Relaxed structures: Ga5P2AsSb2

One point defect at a time was put into Ga5P2AsSb2: Ga vacancy (site 3 of 5); Ga-on-Sb antisite (site 2 of 2); H interstitial. The perfect cell has 30 atoms. Its lattice was held, and the atoms relaxed.

Ga5P2AsSb2 (started in C2), relaxed in r2SCAN+D4:
{"group": "Imm2", "cell": {"a": 4.061, "b": 4.062, "c": 28.716}, "sites": [["As", "2b", 0, 0.5, 0.2457], ["Ga", "2a", 0, 0, 0.1974], ["Ga", "2a", 0, 0, 0.4055], ["Ga", "2a", 0, 0, 0.6073], ["Ga", "2a", 0, 0, 0.794], ["Ga", "2a", 0, 0, 0.9958], ["P", "2b", 0, 0.5, 0.4507], ["P", "2b", 0, 0.5, 0.6524], ["Sb", "2b", 0, 0.5, 0.0516], ["Sb", "2b", 0, 0.5, 0.8497]]}

A neutral Ga vacancy (site 3 of 5) in Ga5P2AsSb2 (C2), 30-atom cell, relaxed in r2SCAN:
29
Lattice="-4.0755 4.0788 0 8.1534 4.0812 0 -2.0377 2.0394 -14.4133" pbc="T T T"
Ga -2.037 6.119 -14.274
Ga 2.079 6.122 -14.287
Ga 6.076 6.118 -14.287
P -4.12 6.137 -12.996
P 0.046 6.101 -12.996
P 4.078 6.12 -12.914
Ga 0.001 4.08 -11.651
Ga -4.041 4.136 -11.647
Ga -0.033 8.102 -11.647
Sb 2.019 3.613 -9.969
Sb -2.018 4.546 -9.969
Sb 2.04 8.16 -10.029
Ga -1.997 2.158 -8.357
Ga 1.999 6.001 -8.357
As 0.143 2.079 -7.222
As -0.142 6.08 -7.222
As 4.078 6.12 -7.059
Ga 4.107 3.989 -5.757
Ga 0.001 4.08 -5.789
Ga -4.106 4.17 -5.757
P -2.046 4.093 -4.438
P 2.048 4.066 -4.438
P 6.115 4.081 -4.405
Ga 2.039 2.04 -3.124
Ga -2.052 2.063 -3.142
Ga 2.054 6.097 -3.142
Sb -0.018 2.043 -1.49
Sb 0.02 6.116 -1.49
Sb 4.078 6.12 -1.488

A neutral Ga vacancy (site 3 of 5) in Ga5P2AsSb2 (C2), 30-atom cell, relaxed in PBEsol:
29
Lattice="-4.0656 4.0706 0 8.1329 4.0722 0 -2.0328 2.0353 -14.3603" pbc="T T T"
Ga -2.032 6.106 -14.217
Ga 2.059 6.112 -14.223
Ga 6.075 6.102 -14.223
P -4.092 6.123 -12.926
P 0.028 6.09 -12.926
P 4.067 6.107 -12.872
Ga -3.992 4.11 -11.596
Ga 0.001 4.071 -11.569
Ga -0.072 8.103 -11.596
Sb 2.034 8.143 -9.998
Sb 2.016 3.621 -9.832
Sb -2.015 4.521 -9.832
Ga -1.983 2.143 -8.353
Ga 1.984 6 -8.353
As 0.188 2.066 -7.243
As -0.187 6.077 -7.243
As 4.067 6.107 -7.045
Ga 4.085 3.982 -5.75
Ga 0.001 4.071 -5.797
Ga -4.084 4.16 -5.75
P -2.031 4.079 -4.436
P 2.032 4.063 -4.436
P 6.1 4.072 -4.412
Ga 2.033 2.036 -3.128
Ga -2.045 2.052 -3.14
Ga 2.046 6.091 -3.14
Sb -0.013 2.035 -1.488
Sb 0.014 6.108 -1.488
Sb 4.067 6.107 -1.485

A neutral Ga vacancy (site 3 of 5) in Ga5P2AsSb2 (C2), 30-atom cell, relaxed in r2SCAN+D4:
29
Lattice="-4.0607 4.0614 0 8.1217 4.0618 0 -2.0303 2.0307 -14.358" pbc="T T T"
Ga -2.03 6.092 -14.217
Ga 2.07 6.095 -14.229
Ga 6.052 6.089 -14.229
P -4.104 6.111 -12.943
P 0.044 6.074 -12.943
P 4.061 6.092 -12.861
Ga -4.023 4.118 -11.599
Ga 0 4.062 -11.599
Ga -0.037 8.067 -11.599
Sb 2.031 8.123 -9.989
Sb 2.011 3.594 -9.918
Sb -2.011 4.529 -9.918
Ga -1.988 2.152 -8.327
Ga 1.988 5.971 -8.327
As 0.154 2.071 -7.204
As -0.153 6.052 -7.204
As 4.061 6.092 -7.034
Ga 0 4.062 -5.77
Ga 4.089 3.97 -5.739
Ga -4.089 4.154 -5.739
P 2.038 4.049 -4.424
P -2.038 4.075 -4.424
P 6.091 4.062 -4.393
Ga 2.03 2.031 -3.113
Ga -2.045 2.053 -3.133
Ga 2.045 6.07 -3.133
Sb -0.019 2.034 -1.485
Sb 0.019 6.089 -1.485
Sb 4.061 6.092 -1.483

A neutral Ga-on-Sb antisite (site 2 of 2) in Ga5P2AsSb2 (C2), 30-atom cell, relaxed in r2SCAN:
30
Lattice="-4.0755 4.0788 0 8.1534 4.0812 0 -2.0377 2.0394 -14.4133" pbc="T T T"
Ga -2.038 2.039 -14.281
Ga 2.042 5.96 -14.292
Ga -2.04 6.279 -14.292
P -4.077 6.119 -12.986
P 0.001 6.119 -12.985
P 4.08 6.12 -12.986
Ga -4.075 4.079 -11.683
Ga -0.015 4.081 -11.684
Ga 0.018 8.158 -11.684
Sb -2.041 4.083 -10.071
Sb 2.039 4.08 -10.091
Sb 2.043 8.156 -10.071
Ga -2.038 2.039 -8.472
Ga -2.03 6.127 -8.471
Ga 2.033 6.112 -8.471
As 0.004 2.038 -7.091
As 0.001 6.119 -7.073
As 4.074 6.122 -7.091
Ga -4.075 4.079 -5.697
Ga 0.003 4.065 -5.692
Ga 4.075 4.095 -5.692
P -2.04 4.077 -4.397
P 2.039 4.08 -4.397
P 6.118 4.083 -4.397
Ga -2.038 2.039 -3.108
Ga 2.188 2.038 -3.093
Ga 1.89 6.122 -3.093
Sb 0.053 2.099 -1.487
Ga 0.001 6.119 -1.501
Sb 4.025 6.061 -1.487

A neutral Ga-on-Sb antisite (site 2 of 2) in Ga5P2AsSb2 (C2), 30-atom cell, relaxed in PBEsol:
30
Lattice="-4.0656 4.0706 0 8.1329 4.0722 0 -2.0328 2.0353 -14.3603" pbc="T T T"
Ga -2.033 2.035 -14.234
Ga 2.036 5.943 -14.239
Ga -2.034 6.27 -14.239
P -4.068 6.105 -12.943
P 0.001 6.107 -12.94
P 4.069 6.108 -12.943
Ga -4.066 4.071 -11.647
Ga -0.017 4.071 -11.649
Ga 0.019 8.143 -11.649
Sb 2.034 4.071 -10.059
Sb -2.037 4.075 -10.036
Sb 2.038 8.138 -10.036
Ga -2.033 2.035 -8.44
Ga -2.024 6.116 -8.44
Ga 2.026 6.097 -8.44
As 0.004 2.034 -7.064
As 4.063 6.109 -7.064
As 0.001 6.107 -7.043
Ga -4.066 4.071 -5.671
Ga 0.001 4.057 -5.664
Ga 4.066 4.086 -5.664
P -2.037 4.069 -4.376
P 2.034 4.071 -4.377
P 6.104 4.073 -4.376
Ga -2.033 2.035 -3.092
Ga 2.183 2.035 -3.08
Ga 1.884 6.107 -3.08
Sb 0.055 2.1 -1.482
Sb 4.012 6.043 -1.482
Ga 0.001 6.107 -1.499

A neutral Ga-on-Sb antisite (site 2 of 2) in Ga5P2AsSb2 (C2), 30-atom cell, relaxed in r2SCAN+D4:
30
Lattice="-4.0607 4.0614 0 8.1217 4.0618 0 -2.0303 2.0307 -14.358" pbc="T T T"
Ga -2.03 2.031 -14.228
Ga 2.033 5.931 -14.238
Ga -2.033 6.254 -14.238
P -4.063 6.092 -12.938
P 0 6.092 -12.938
P 4.063 6.093 -12.938
Ga -4.061 4.061 -11.64
Ga -0.016 4.063 -11.642
Ga 0.016 8.122 -11.642
Sb 2.031 4.062 -10.053
Sb -2.034 4.065 -10.033
Sb 2.034 8.12 -10.033
Ga -2.03 2.031 -8.437
Ga -2.023 6.1 -8.437
Ga 2.024 6.085 -8.437
As 0.003 2.029 -7.063
As 4.058 6.095 -7.063
As 0 6.092 -7.045
Ga 0.002 4.047 -5.668
Ga -4.061 4.061 -5.673
Ga 4.059 4.076 -5.668
P -2.034 4.06 -4.379
P 2.031 4.062 -4.38
P 6.095 4.063 -4.379
Ga -2.03 2.031 -3.095
Ga 2.18 2.029 -3.081
Ga 1.881 6.094 -3.081
Sb 0.054 2.092 -1.482
Sb 4.007 6.031 -1.482
Ga 0 6.092 -1.497

A neutral H interstitial in Ga5P2AsSb2 (C2), 30-atom cell, relaxed in r2SCAN:
31
Lattice="-4.0755 4.0788 0 8.1534 4.0812 0 -2.0377 2.0394 -14.4133" pbc="T T T"
Ga -2.089 6.017 -14.393
Ga 2.082 6.037 -14.37
Ga 2.049 10.163 -14.316
P -0.004 5.731 -13.223
P -4.072 6.075 -13.039
P 4.08 6.211 -13.032
H -0.013 6.957 -12.355
Ga 0 3.936 -11.704
Ga -4.076 4.107 -11.724
Ga 4.087 4.504 -11.47
Sb -2.042 4.053 -10.106
Sb 1.996 4.088 -10.053
Sb 2.095 8.171 -10.043
Ga -2.016 2.049 -8.45
Ga -2.011 6.091 -8.488
Ga 1.992 6.119 -8.448
As 0.028 2.028 -7.086
As -0.019 6.097 -7.059
As 4.069 6.101 -7.104
Ga 0.01 4.048 -5.685
Ga 4.067 4.066 -5.707
Ga 4.079 8.138 -5.711
P -2.04 4.039 -4.411
P 2.05 4.047 -4.407
P 6.107 4.046 -4.429
Ga 2.05 2.003 -3.123
Ga 2.054 6.083 -3.143
Ga 6.088 6.072 -3.135
Sb -0.018 1.954 -1.563
Sb 0.033 6.045 -1.536
Sb 4.062 6.077 -1.499

A neutral H interstitial in Ga5P2AsSb2 (C2), 30-atom cell, relaxed in PBEsol:
31
Lattice="-4.0656 4.0706 0 8.1329 4.0722 0 -2.0328 2.0353 -14.3603" pbc="T T T"
Ga -2.085 6.015 -14.342
Ga 2.074 6.034 -14.316
Ga 2.046 10.144 -14.27
P -0.006 5.73 -13.173
P -4.063 6.062 -13.001
P 4.073 6.197 -12.998
H -0.018 6.923 -12.263
Ga -0.004 3.924 -11.668
Ga -4.061 4.099 -11.694
Ga 4.079 4.527 -11.403
Sb -2.039 4.037 -10.074
Sb 1.983 4.071 -10.017
Sb 2.103 8.142 -10.008
Ga -2.005 6.068 -8.457
Ga -2.012 2.039 -8.421
Ga 1.985 6.098 -8.412
As 0.029 2.021 -7.062
As 4.059 6.085 -7.079
As -0.021 6.082 -7.027
Ga 0.009 4.035 -5.66
Ga 4.057 4.059 -5.681
Ga 4.069 8.119 -5.688
P -2.035 4.031 -4.395
P 2.043 4.039 -4.39
P 6.093 4.038 -4.413
Ga 2.045 1.999 -3.118
Ga 2.047 6.074 -3.137
Ga 6.073 6.06 -3.128
Sb -0.016 1.955 -1.559
Sb 0.029 6.04 -1.532
Sb 4.052 6.067 -1.5

A neutral H interstitial in Ga5P2AsSb2 (C2), 30-atom cell, relaxed in r2SCAN+D4:
31
Lattice="-4.0607 4.0614 0 8.1217 4.0618 0 -2.0303 2.0307 -14.358" pbc="T T T"
Ga -2.081 5.991 -14.336
Ga 2.073 6.011 -14.312
Ga 2.039 10.119 -14.26
P -0.005 5.701 -13.173
P -4.057 6.05 -12.99
P 4.064 6.184 -12.983
H -0.013 6.939 -12.314
Ga 0 3.92 -11.657
Ga -4.062 4.09 -11.68
Ga 4.071 4.479 -11.431
Sb -2.036 4.035 -10.067
Sb 1.989 4.07 -10.013
Sb 2.085 8.133 -10.005
Ga -2.004 6.064 -8.454
Ga -2.008 2.04 -8.417
Ga 1.983 6.091 -8.414
As 0.028 2.018 -7.058
As 4.053 6.072 -7.077
As -0.02 6.069 -7.031
Ga 0.009 4.029 -5.661
Ga 4.051 4.047 -5.685
Ga 4.062 8.101 -5.688
P -2.033 4.021 -4.394
P 2.041 4.028 -4.39
P 6.083 4.027 -4.413
Ga 2.043 1.993 -3.111
Ga 6.063 6.044 -3.123
Ga 2.045 6.056 -3.132
Sb -0.019 1.945 -1.558
Sb 0.033 6.018 -1.53
Sb 4.044 6.049 -1.492
